Relaxed structures: Sc3Rh2Pt

Biaxial strain was applied to Sc3Rh2Pt in the (001) plane. Positive strain is tensile. The atoms and the rest of the lattice relaxed, so that the only stress is the imposed one.

Sc3Rh2Pt (P4/mmm), relaxed in HISS (our DFT code) (doubtful: the k-mesh, or the interpolation on it, may be too coarse):
{"group": "P4/mmm", "cell": {"a": 3.265, "c": 9.471}, "sites": [["Pt", "1d", 0.5, 0.5, 0.5], ["Rh", "2h", 0.5, 0.5, 0.1661], ["Sc", "1a", 0, 0, 0], ["Sc", "2g", 0, 0, 0.3324]]}

Sc3Rh2Pt (P4/mmm), -1% biaxial strain in the (001) plane, relaxed in r2SCAN (our DFT code) (doubtful: the k-mesh, or the interpolation on it, may be too coarse):
{"group": "P4/mmm", "cell": {"a": 3.196, "c": 9.842}, "sites": [["Pt", "1d", 0.5, 0.5, 0.5], ["Rh", "2h", 0.5, 0.5, 0.1657], ["Sc", "1a", 0, 0, 0], ["Sc", "2g", 0, 0, 0.3304]]}

Sc3Rh2Pt (P4/mmm), -1% biaxial strain in the (001) plane, relaxed in PBEsol (our DFT code) (doubtful: the k-mesh, or the interpolation on it, may be too coarse):
{"group": "P4/mmm", "cell": {"a": 3.172, "c": 9.778}, "sites": [["Pt", "1d", 0.5, 0.5, 0.5], ["Rh", "2h", 0.5, 0.5, 0.1656], ["Sc", "1a", 0, 0, 0], ["Sc", "2g", 0, 0, 0.33]]}

Sc3Rh2Pt (P4/mmm), -1% biaxial strain in the (001) plane, relaxed in LDA (VASP) (doubtful: the k-mesh, or the interpolation on it, may be too coarse):
{"group": "P4/mmm", "cell": {"a": 3.145, "c": 9.701}, "sites": [["Pt", "1d", 0.5, 0.5, 0.5], ["Rh", "2h", 0.5, 0.5, 0.1654], ["Sc", "1a", 0, 0, 0], ["Sc", "2g", 0, 0, 0.3297]]}

Sc3Rh2Pt (P4/mmm), -1% biaxial strain in the (001) plane, relaxed in r2SCAN+SOC (our DFT code) (doubtful: the k-mesh, or the interpolation on it, may be too coarse):
{"group": "P4/mmm", "cell": {"a": 3.197, "c": 9.838}, "sites": [["Pt", "1d", 0.5, 0.5, 0.5], ["Rh", "2h", 0.5, 0.5, 0.1657], ["Sc", "1a", 0, 0, 0], ["Sc", "2g", 0, 0, 0.3307]]}

Sc3Rh2Pt (P4/mmm), -1% biaxial strain in the (001) plane, relaxed in HSE06 (our DFT code) (doubtful: the k-mesh, or the interpolation on it, may be too coarse):
{"group": "P4/mmm", "cell": {"a": 3.237, "c": 9.551}, "sites": [["Pt", "1d", 0.5, 0.5, 0.5], ["Rh", "2h", 0.5, 0.5, 0.166], ["Sc", "1a", 0, 0, 0], ["Sc", "2g", 0, 0, 0.332]]}

Sc3Rh2Pt (P4/mmm), -1% biaxial strain in the (001) plane, relaxed in HISS (our DFT code) (doubtful: the k-mesh, or the interpolation on it, may be too coarse):
{"group": "P4/mmm", "cell": {"a": 3.233, "c": 9.524}, "sites": [["Pt", "1d", 0.5, 0.5, 0.5], ["Rh", "2h", 0.5, 0.5, 0.166], ["Sc", "1a", 0, 0, 0], ["Sc", "2g", 0, 0, 0.3322]]}

Sc3Rh2Pt (P4/mmm), -2% biaxial strain in the (001) plane, relaxed in r2SCAN (our DFT code) (doubtful: the k-mesh, or the interpolation on it, may be too coarse):
{"group": "P4/mmm", "cell": {"a": 3.164, "c": 9.942}, "sites": [["Pt", "1d", 0.5, 0.5, 0.5], ["Rh", "2h", 0.5, 0.5, 0.1654], ["Sc", "1a", 0, 0, 0], ["Sc", "2g", 0, 0, 0.3297]]}

Sc3Rh2Pt (P4/mmm), -2% biaxial strain in the (001) plane, relaxed in PBEsol (our DFT code) (doubtful: the k-mesh, or the interpolation on it, may be too coarse):
{"group": "P4/mmm", "cell": {"a": 3.14, "c": 9.894}, "sites": [["Pt", "1d", 0.5, 0.5, 0.5], ["Rh", "2h", 0.5, 0.5, 0.1653], ["Sc", "1a", 0, 0, 0], ["Sc", "2g", 0, 0, 0.3293]]}

Sc3Rh2Pt (P4/mmm), -2% biaxial strain in the (001) plane, relaxed in LDA (VASP) (doubtful: the k-mesh, or the interpolation on it, may be too coarse):
{"group": "P4/mmm", "cell": {"a": 3.114, "c": 9.828}, "sites": [["Pt", "1d", 0.5, 0.5, 0.5], ["Rh", "2h", 0.5, 0.5, 0.1651], ["Sc", "1a", 0, 0, 0], ["Sc", "2g", 0, 0, 0.3287]]}

Sc3Rh2Pt (P4/mmm), -2% biaxial strain in the (001) plane, relaxed in r2SCAN+SOC (our DFT code) (doubtful: the k-mesh, or the interpolation on it, may be too coarse):
{"group": "P4/mmm", "cell": {"a": 3.165, "c": 9.929}, "sites": [["Pt", "1d", 0.5, 0.5, 0.5], ["Rh", "2h", 0.5, 0.5, 0.1655], ["Sc", "1a", 0, 0, 0], ["Sc", "2g", 0, 0, 0.3301]]}

Sc3Rh2Pt (P4/mmm), -2% biaxial strain in the (001) plane, relaxed in HSE06 (our DFT code) (doubtful: the k-mesh, or the interpolation on it, may be too coarse):
{"group": "P4/mmm", "cell": {"a": 3.205, "c": 9.631}, "sites": [["Pt", "1d", 0.5, 0.5, 0.5], ["Rh", "2h", 0.5, 0.5, 0.1658], ["Sc", "1a", 0, 0, 0], ["Sc", "2g", 0, 0, 0.3318]]}

Sc3Rh2Pt (P4/mmm), -2% biaxial strain in the (001) plane, relaxed in HISS (our DFT code) (doubtful: the k-mesh, or the interpolation on it, may be too coarse):
{"group": "P4/mmm", "cell": {"a": 3.201, "c": 9.595}, "sites": [["Pt", "1d", 0.5, 0.5, 0.5], ["Rh", "2h", 0.5, 0.5, 0.1658], ["Sc", "1a", 0, 0, 0], ["Sc", "2g", 0, 0, 0.332]]}

Sc3Rh2Pt (P4/mmm), -3% biaxial strain in the (001) plane, relaxed in r2SCAN (our DFT code):
{"group": "P4/mmm", "cell": {"a": 3.132, "c": 10.155}, "sites": [["Pt", "1d", 0.5, 0.5, 0.5], ["Rh", "2h", 0.5, 0.5, 0.1648], ["Sc", "1a", 0, 0, 0], ["Sc", "2g", 0, 0, 0.3273]]}

Sc3Rh2Pt (P4/mmm), -3% biaxial strain in the (001) plane, relaxed in PBEsol (our DFT code):
{"group": "P4/mmm", "cell": {"a": 3.108, "c": 10.105}, "sites": [["Pt", "1d", 0.5, 0.5, 0.5], ["Rh", "2h", 0.5, 0.5, 0.1646], ["Sc", "1a", 0, 0, 0], ["Sc", "2g", 0, 0, 0.3269]]}

Sc3Rh2Pt (P4/mmm), -3% biaxial strain in the (001) plane, relaxed in LDA (VASP):
{"group": "P4/mmm", "cell": {"a": 3.082, "c": 10.043}, "sites": [["Pt", "1d", 0.5, 0.5, 0.5], ["Rh", "2h", 0.5, 0.5, 0.1643], ["Sc", "1a", 0, 0, 0], ["Sc", "2g", 0, 0, 0.3263]]}

Sc3Rh2Pt (P4/mmm), -3% biaxial strain in the (001) plane, relaxed in r2SCAN+SOC (our DFT code):
{"group": "P4/mmm", "cell": {"a": 3.133, "c": 10.128}, "sites": [["Pt", "1d", 0.5, 0.5, 0.5], ["Rh", "2h", 0.5, 0.5, 0.1649], ["Sc", "1a", 0, 0, 0], ["Sc", "2g", 0, 0, 0.3277]]}

Sc3Rh2Pt (P4/mmm), -3% biaxial strain in the (001) plane, relaxed in HSE06 (our DFT code) (doubtful: differences from other cells or methods may come from unequal k-meshes, smearings or other settings):
{"group": "P4/mmm", "cell": {"a": 3.172, "c": 10.058}, "sites": [["Pt", "1d", 0.5, 0.5, 0.5], ["Rh", "2h", 0.5, 0.5, 0.1648], ["Sc", "1a", 0, 0, 0], ["Sc", "2g", 0, 0, 0.3265]]}

Sc3Rh2Pt (P4/mmm), -3% biaxial strain in the (001) plane, relaxed in HISS (our DFT code) (doubtful: differences from other cells or methods may come from unequal k-meshes, smearings or other settings):
{"group": "P4/mmm", "cell": {"a": 3.168, "c": 10.032}, "sites": [["Pt", "1d", 0.5, 0.5, 0.5], ["Rh", "2h", 0.5, 0.5, 0.1647], ["Sc", "1a", 0, 0, 0], ["Sc", "2g", 0, 0, 0.3262]]}

Sc3Rh2Pt (P4/mmm), -3% biaxial strain in the (001) plane, other dimensions held, relaxed in r2SCAN (our DFT code):
{"group": "P4/mmm", "cell": {"a": 3.132, "c": 9.755}, "sites": [["Pt", "1d", 0.5, 0.5, 0.5], ["Rh", "2h", 0.5, 0.5, 0.1653], ["Sc", "1a", 0, 0, 0], ["Sc", "2g", 0, 0, 0.3297]]}

Sc3Rh2Pt (P4/mmm), -3% biaxial strain in the (001) plane, other dimensions held, relaxed in PBEsol (our DFT code):
{"group": "P4/mmm", "cell": {"a": 3.108, "c": 9.681}, "sites": [["Pt", "1d", 0.5, 0.5, 0.5], ["Rh", "2h", 0.5, 0.5, 0.1653], ["Sc", "1a", 0, 0, 0], ["Sc", "2g", 0, 0, 0.3294]]}

Sc3Rh2Pt (P4/mmm), -3% biaxial strain in the (001) plane, other dimensions held, relaxed in LDA (VASP):
{"group": "P4/mmm", "cell": {"a": 3.082, "c": 9.602}, "sites": [["Pt", "1d", 0.5, 0.5, 0.5], ["Rh", "2h", 0.5, 0.5, 0.165], ["Sc", "1a", 0, 0, 0], ["Sc", "2g", 0, 0, 0.3289]]}

Sc3Rh2Pt (P4/mmm), -3% biaxial strain in the (001) plane, other dimensions held, relaxed in r2SCAN+SOC (our DFT code):
{"group": "P4/mmm", "cell": {"a": 3.133, "c": 9.742}, "sites": [["Pt", "1d", 0.5, 0.5, 0.5], ["Rh", "2h", 0.5, 0.5, 0.1654], ["Sc", "1a", 0, 0, 0], ["Sc", "2g", 0, 0, 0.33]]}

Sc3Rh2Pt (P4/mmm), -3% biaxial strain in the (001) plane, other dimensions held, relaxed in HSE06 (our DFT code) (doubtful: differences from other cells or methods may come from unequal k-meshes, smearings or other settings):
{"group": "P4/mmm", "cell": {"a": 3.172, "c": 9.485}, "sites": [["Pt", "1d", 0.5, 0.5, 0.5], ["Rh", "2h", 0.5, 0.5, 0.1657], ["Sc", "1a", 0, 0, 0], ["Sc", "2g", 0, 0, 0.3316]]}

Sc3Rh2Pt (P4/mmm), -3% biaxial strain in the (001) plane, other dimensions held, relaxed in HISS (our DFT code) (doubtful: differences from other cells or methods may come from unequal k-meshes, smearings or other settings):
{"group": "P4/mmm", "cell": {"a": 3.168, "c": 9.463}, "sites": [["Pt", "1d", 0.5, 0.5, 0.5], ["Rh", "2h", 0.5, 0.5, 0.1658], ["Sc", "1a", 0, 0, 0], ["Sc", "2g", 0, 0, 0.3317]]}
